Relaxed structures: HfTiNb2N4

Biaxial strain was applied to HfTiNb2N4 in the (001) plane. Positive strain is tensile. Indices refer to the conventional cell of the ordered crystal (Pmm2). The atoms and the rest of the lattice relaxed, so that the only stress is the imposed one.

HfTiNb2N4 (Pmm2), -1.5% biaxial strain in the (001) plane, relaxed in PBEsol (VASP):
{"group": "Pmm2", "cell": {"a": 3.035, "b": 4.307, "c": 6.28}, "sites": [["Hf", "1d", 0.5, 0.5, 0.2547], ["N", "1b", 0, 0.5, 0.0044], ["N", "1b", 0, 0.5, 0.5011], ["N", "1c", 0.5, 0, 0.2575], ["N", "1c", 0.5, 0, 0.7356], ["Nb", "1a", 0, 0, 0.9903], ["Nb", "1d", 0.5, 0.5, 0.751], ["Ti", "1a", 0, 0, 0.5055]]}

HfTiNb2N4 (Pmm2), -0.75% biaxial strain in the (001) plane, relaxed in PBEsol (VASP):
{"group": "Pmm2", "cell": {"a": 3.058, "b": 4.339, "c": 6.241}, "sites": [["Hf", "1d", 0.5, 0.5, 0.2545], ["N", "1b", 0, 0.5, 0.0044], ["N", "1b", 0, 0.5, 0.501], ["N", "1c", 0.5, 0, 0.257], ["N", "1c", 0.5, 0, 0.7359], ["Nb", "1a", 0, 0, 0.9904], ["Nb", "1d", 0.5, 0.5, 0.751], ["Ti", "1a", 0, 0, 0.5058]]}

HfTiNb2N4 (Pmm2), +0.75% biaxial strain in the (001) plane, relaxed in PBEsol (VASP):
{"group": "Pmm2", "cell": {"a": 3.104, "b": 4.405, "c": 6.169}, "sites": [["Hf", "1d", 0.5, 0.5, 0.2541], ["N", "1b", 0, 0.5, 0.0042], ["N", "1b", 0, 0.5, 0.5009], ["N", "1c", 0.5, 0, 0.2563], ["N", "1c", 0.5, 0, 0.7368], ["Nb", "1a", 0, 0, 0.991], ["Nb", "1d", 0.5, 0.5, 0.751], ["Ti", "1a", 0, 0, 0.5058]]}

HfTiNb2N4 (Pmm2), +1.5% biaxial strain in the (001) plane, relaxed in PBEsol (VASP):
{"group": "Pmm2", "cell": {"a": 3.128, "b": 4.438, "c": 6.136}, "sites": [["Hf", "1d", 0.5, 0.5, 0.2539], ["N", "1b", 0, 0.5, 0.004], ["N", "1b", 0, 0.5, 0.5009], ["N", "1c", 0.5, 0, 0.256], ["N", "1c", 0.5, 0, 0.7372], ["Nb", "1a", 0, 0, 0.9914], ["Nb", "1d", 0.5, 0.5, 0.751], ["Ti", "1a", 0, 0, 0.5056]]}

HfTiNb2N4 (Pmm2), +1.5% biaxial strain in the (001) plane, other dimensions held, relaxed in PBEsol (VASP):
{"group": "Pmm2", "cell": {"a": 3.128, "b": 4.438, "c": 6.204}, "sites": [["Hf", "1d", 0.5, 0.5, 0.254], ["N", "1b", 0, 0.5, 0.0044], ["N", "1b", 0, 0.5, 0.5006], ["N", "1c", 0.5, 0, 0.2558], ["N", "1c", 0.5, 0, 0.737], ["Nb", "1a", 0, 0, 0.9902], ["Nb", "1d", 0.5, 0.5, 0.751], ["Ti", "1a", 0, 0, 0.5069]]}
